Relaxed structures from a DFT study of interstitial Cu in BP (F-43m)

They can include metastable forms and reference structures, such as a clean host or a free molecule. Learned potentials proposed many of the starting structures, and made any amorphous part.

A periodic cell (B27CuP27, charge +1), relaxed in r2SCAN with forces of up to 0.12 eV/Å left:
55
Lattice="-6.8043 0 6.8043 0 6.8043 6.8043 -6.8043 6.8043 0" pbc="T T T"
B -2.252 2.251 0.026
B -4.55 4.548 0.025
B -6.804 6.802 0.014
B -2.257 0.013 2.264
B -4.534 2.268 2.277
B -0.012 2.256 2.264
B -6.792 4.543 2.265
B -2.27 4.532 2.277
B -4.546 6.787 2.265
P -3.402 3.4 3.4
P -5.67 5.666 3.402
P -7.939 7.939 3.403
B -2.27 2.269 4.54
B -4.534 4.531 4.54
B -6.804 6.802 4.537
B -4.553 0.016 4.559
B -6.788 2.25 4.559
B -9.032 4.57 4.591
B -0.016 4.55 4.559
B -2.251 6.784 4.56
B -4.57 9.028 4.593
P -5.668 3.403 5.668
P -7.923 5.684 5.679
P -3.404 5.665 5.668
P -10.204 7.94 5.667
P -5.685 7.921 5.678
P -7.941 10.202 5.667
B -4.548 2.254 6.797
B -6.807 4.531 6.806
B -2.256 4.546 6.798
B -9.077 6.799 6.806
B -4.532 6.806 6.806
B -6.801 9.074 6.806
P -7.937 3.403 7.939
P -10.203 5.667 7.938
P -5.692 5.69 7.908
P -12.473 7.937 7.94
P -7.918 7.916 7.91
P -3.405 7.937 7.938
P -10.206 10.205 7.856
P -5.67 10.202 7.939
P -7.939 12.472 7.94
B -4.592 4.594 9.03
B -9.019 9.015 9.034
B -6.804 6.803 9.081
P -7.939 5.667 10.202
P -10.194 7.852 10.205
P -5.669 7.938 10.202
P -12.557 10.218 10.202
Cu -10.213 10.212 10.194
P -7.857 10.192 10.204
P -10.219 12.56 10.203
P -7.936 7.933 12.479
P -12.476 12.475 12.478
P -10.204 10.202 12.562

A periodic cell (B64CuP64, charge +1), relaxed in r2SCAN:
129
Lattice="-9.0723 0 9.0723 0 9.0723 9.0723 -9.0723 9.0723 0" pbc="T T T"
B -0.003 0.004 0.004
B -2.265 2.265 0.003
B -4.521 4.52 0.022
B -6.82 6.82 0.022
B -2.264 0.004 2.264
B -4.535 2.269 2.268
B -0.004 2.265 2.264
B -6.804 4.537 2.273
B -2.27 4.534 2.269
B -9.071 6.807 2.27
B -4.537 6.803 2.273
B -6.806 9.071 2.269
P -3.405 3.404 3.402
P -5.67 5.669 3.406
P -7.934 7.935 3.404
P -10.206 10.206 3.405
B -4.519 0.024 4.52
B -6.803 2.272 4.538
B -2.27 2.27 4.533
B -9.068 4.538 4.538
B -4.537 4.536 4.538
B -0.024 4.52 4.52
B -11.316 6.821 4.52
B -6.803 6.803 4.539
B -2.272 6.802 4.538
B -9.071 9.071 4.533
B -4.538 9.068 4.538
B -6.82 11.317 4.521
P -5.67 3.404 5.672
P -7.936 5.669 5.672
P -3.405 5.669 5.672
P -10.198 7.945 5.672
P -5.671 7.935 5.673
P -12.468 10.215 5.671
P -7.945 10.197 5.671
P -10.215 12.467 5.672
B -6.819 0.022 6.82
B -9.073 2.268 6.806
B -4.535 2.272 6.804
B -11.319 4.522 6.819
B -6.803 4.537 6.805
B -2.272 4.535 6.804
B -9.069 6.805 6.804
B -4.537 6.803 6.806
B -0.022 6.819 6.819
B -11.335 9.079 6.803
B -6.805 9.069 6.804
B -2.268 9.073 6.806
B -9.079 11.334 6.804
B -4.522 11.319 6.819
B -13.558 6.851 6.857
B -6.851 13.558 6.855
P -7.938 3.403 7.936
P -10.198 5.671 7.943
P -5.67 5.67 7.938
P -7.939 7.938 7.941
P -3.403 7.938 7.935
P -14.742 10.216 7.944
P -10.207 10.206 7.942
P -5.671 10.197 7.943
P -12.474 12.473 7.941
P -10.216 14.741 7.943
P -12.451 7.962 7.962
P -7.963 12.451 7.962
B -6.807 2.269 9.071
B -9.072 4.534 9.071
B -4.537 4.537 9.07
B -11.336 6.801 9.078
B -6.804 6.803 9.071
B -2.269 6.808 9.071
B -13.612 9.078 9.078
B -9.072 9.072 9.075
B -4.534 9.072 9.071
B -11.341 11.341 9.075
B -6.801 11.336 9.077
B -9.077 13.613 9.078
P -10.207 3.404 10.206
P -12.47 5.671 10.215
P -7.945 5.67 10.198
P -14.741 7.942 10.216
P -10.208 7.938 10.207
P -5.671 7.944 10.198
P -17.008 10.206 10.207
P -12.475 10.204 10.207
P -7.938 10.208 10.206
P -3.405 10.206 10.206
P -14.742 12.468 10.198
P -10.204 12.475 10.206
P -5.672 12.47 10.215
P -12.468 14.742 10.197
P -7.943 14.742 10.216
P -10.206 17.008 10.206
B -6.82 4.521 11.318
B -9.079 6.803 11.334
B -4.521 6.82 11.318
B -11.341 9.073 11.342
B -6.803 9.079 11.334
B -13.61 11.335 11.335
B -9.073 11.34 11.342
B -11.334 13.611 11.334
P -14.743 14.743 12.385
P -10.215 5.671 12.468
P -12.474 7.938 12.475
P -7.964 7.964 12.45
P -14.741 10.197 12.469
P -10.207 10.206 12.476
P -5.672 10.215 12.468
P -17.015 12.469 12.47
P -12.449 12.45 12.451
P -7.939 12.473 12.475
P -10.197 14.74 12.469
P -12.469 17.015 12.47
B -6.86 6.857 13.556
B -9.078 9.079 13.612
B -11.335 11.335 13.613
B -13.557 13.555 13.562
P -10.216 7.942 14.741
P -12.471 10.197 14.742
P -7.943 10.215 14.742
P -14.743 12.386 14.742
P -10.198 12.47 14.742
P -17.101 14.742 14.74
P -12.386 14.744 14.742
Cu -14.747 14.751 14.733
P -14.742 17.102 14.741
P -10.206 10.206 17.009
P -12.47 12.47 17.014
P -17.016 17.015 17.015
P -14.742 14.742 17.099

A periodic cell (B27CuP27, charge +1), relaxed in HSE06:
55
Lattice="-6.8043 0 6.8043 0 6.8043 6.8043 -6.8043 6.8043 0" pbc="T T T"
B -2.252 2.251 0.026
B -4.55 4.548 0.025
B -6.804 6.802 0.014
B -2.257 0.013 2.264
B -4.534 2.268 2.277
B -0.012 2.256 2.264
B -6.792 4.543 2.265
B -2.27 4.532 2.277
B -4.546 6.787 2.265
P -3.402 3.4 3.4
P -5.67 5.666 3.402
P -7.939 7.939 3.403
B -2.27 2.269 4.54
B -4.534 4.531 4.54
B -6.804 6.802 4.537
B -4.553 0.016 4.559
B -6.788 2.25 4.559
B -9.032 4.57 4.591
B -0.016 4.55 4.559
B -2.251 6.784 4.56
B -4.57 9.028 4.593
P -5.668 3.403 5.668
P -7.923 5.684 5.679
P -3.404 5.665 5.668
P -10.204 7.94 5.667
P -5.685 7.921 5.678
P -7.941 10.202 5.667
B -4.548 2.254 6.797
B -6.807 4.531 6.806
B -2.256 4.546 6.798
B -9.077 6.799 6.806
B -4.532 6.806 6.806
B -6.801 9.074 6.806
P -7.937 3.403 7.939
P -10.203 5.667 7.938
P -5.692 5.69 7.908
P -12.473 7.937 7.94
P -7.918 7.916 7.91
P -3.405 7.937 7.938
P -10.206 10.205 7.856
P -5.67 10.202 7.939
P -7.939 12.472 7.94
B -4.592 4.594 9.03
B -9.019 9.015 9.034
B -6.804 6.803 9.081
P -7.939 5.667 10.202
P -10.194 7.852 10.205
P -5.669 7.938 10.202
P -12.557 10.218 10.202
Cu -10.213 10.212 10.194
P -7.857 10.192 10.204
P -10.219 12.56 10.203
P -7.936 7.933 12.479
P -12.476 12.475 12.478
P -10.204 10.202 12.562

A periodic cell (B27CuP27, net moment 1 μB), relaxed in HSE06:
55
Lattice="-6.8043 0 6.8043 0 6.8043 6.8043 -6.8043 6.8043 0" pbc="T T T"
B -2.256 2.253 0.027
B -4.548 4.547 0.026
B -6.804 6.802 0.015
B -2.259 0.015 2.267
B -4.533 2.269 2.278
B -0.015 2.257 2.268
B -6.789 4.543 2.268
B -2.271 4.531 2.278
B -4.544 6.785 2.268
P -3.402 3.4 3.396
P -5.669 5.666 3.399
P -7.939 7.939 3.399
B -4.534 4.532 4.543
B -6.804 6.803 4.541
B -9.074 9.072 4.543
B -4.551 0.018 4.562
B -6.786 2.251 4.562
B -0.018 4.549 4.562
B -9.036 4.572 4.597
B -2.253 6.782 4.562
B -4.57 9.031 4.597
P -5.669 3.402 5.666
P -7.919 5.688 5.678
P -3.404 5.665 5.666
P -10.205 7.939 5.666
P -5.689 7.918 5.678
P -7.939 10.203 5.666
B -4.547 2.255 6.799
B -6.808 4.532 6.811
B -2.257 4.545 6.799
B -9.076 6.799 6.811
B -4.533 6.806 6.81
B -6.801 9.073 6.811
P -7.938 3.403 7.934
P -10.203 5.667 7.933
P -5.694 5.692 7.907
P -12.474 7.936 7.938
P -7.915 7.914 7.908
P -3.405 7.938 7.934
P -10.207 10.205 7.853
P -5.67 10.202 7.934
P -7.937 12.473 7.938
B -4.595 4.597 9.036
B -9.015 9.009 9.038
B -6.805 6.803 9.085
P -7.938 5.667 10.199
P -10.195 7.848 10.202
P -5.671 7.938 10.199
P -12.561 10.216 10.202
Cu -10.21 10.209 10.184
P -7.853 10.193 10.203
P -10.218 12.562 10.202
P -7.936 7.934 12.474
P -12.476 12.474 12.474
P -10.205 10.204 12.553

A periodic cell (B27CuP27, charge +1), relaxed in DD-RSH-CAM:
55
Lattice="-6.8043 0 6.8043 0 6.8043 6.8043 -6.8043 6.8043 0" pbc="T T T"
B -2.252 2.251 0.026
B -4.55 4.548 0.025
B -6.804 6.802 0.014
B -2.257 0.013 2.264
B -4.534 2.268 2.277
B -0.012 2.256 2.264
B -6.792 4.543 2.265
B -2.27 4.532 2.277
B -4.546 6.787 2.265
P -3.402 3.4 3.4
P -5.67 5.666 3.402
P -7.939 7.939 3.403
B -2.27 2.269 4.54
B -4.534 4.531 4.54
B -6.804 6.802 4.537
B -4.553 0.016 4.559
B -6.788 2.25 4.559
B -9.032 4.57 4.591
B -0.016 4.55 4.559
B -2.251 6.784 4.56
B -4.57 9.028 4.593
P -5.668 3.403 5.668
P -7.923 5.684 5.679
P -3.404 5.665 5.668
P -10.204 7.94 5.667
P -5.685 7.921 5.678
P -7.941 10.202 5.667
B -4.548 2.254 6.797
B -6.807 4.531 6.806
B -2.256 4.546 6.798
B -9.077 6.799 6.806
B -4.532 6.806 6.806
B -6.801 9.074 6.806
P -7.937 3.403 7.939
P -10.203 5.667 7.938
P -5.692 5.69 7.908
P -12.473 7.937 7.94
P -7.918 7.916 7.91
P -3.405 7.937 7.938
P -10.206 10.205 7.856
P -5.67 10.202 7.939
P -7.939 12.472 7.94
B -4.592 4.594 9.03
B -9.019 9.015 9.034
B -6.804 6.803 9.081
P -7.939 5.667 10.202
P -10.194 7.852 10.205
P -5.669 7.938 10.202
P -12.557 10.218 10.202
Cu -10.213 10.212 10.194
P -7.857 10.192 10.204
P -10.219 12.56 10.203
P -7.936 7.933 12.479
P -12.476 12.475 12.478
P -10.204 10.202 12.562

A periodic cell (B27CuP27, net moment 1 μB), relaxed in DD-RSH-CAM:
55
Lattice="-6.8043 0 6.8043 0 6.8043 6.8043 -6.8043 6.8043 0" pbc="T T T"
B -2.256 2.253 0.027
B -4.548 4.547 0.026
B -6.804 6.802 0.015
B -2.259 0.015 2.267
B -4.533 2.269 2.278
B -0.015 2.257 2.268
B -6.789 4.543 2.268
B -2.271 4.531 2.278
B -4.544 6.785 2.268
P -3.402 3.4 3.396
P -5.669 5.666 3.399
P -7.939 7.939 3.399
B -4.534 4.532 4.543
B -6.804 6.803 4.541
B -9.074 9.072 4.543
B -4.551 0.018 4.562
B -6.786 2.251 4.562
B -0.018 4.549 4.562
B -9.036 4.572 4.597
B -2.253 6.782 4.562
B -4.57 9.031 4.597
P -5.669 3.402 5.666
P -7.919 5.688 5.678
P -3.404 5.665 5.666
P -10.205 7.939 5.666
P -5.689 7.918 5.678
P -7.939 10.203 5.666
B -4.547 2.255 6.799
B -6.808 4.532 6.811
B -2.257 4.545 6.799
B -9.076 6.799 6.811
B -4.533 6.806 6.81
B -6.801 9.073 6.811
P -7.938 3.403 7.934
P -10.203 5.667 7.933
P -5.694 5.692 7.907
P -12.474 7.936 7.938
P -7.915 7.914 7.908
P -3.405 7.938 7.934
P -10.207 10.205 7.853
P -5.67 10.202 7.934
P -7.937 12.473 7.938
B -4.595 4.597 9.036
B -9.015 9.009 9.038
B -6.805 6.803 9.085
P -7.938 5.667 10.199
P -10.195 7.848 10.202
P -5.671 7.938 10.199
P -12.561 10.216 10.202
Cu -10.21 10.209 10.184
P -7.853 10.193 10.203
P -10.218 12.562 10.202
P -7.936 7.934 12.474
P -12.476 12.474 12.474
P -10.205 10.204 12.553
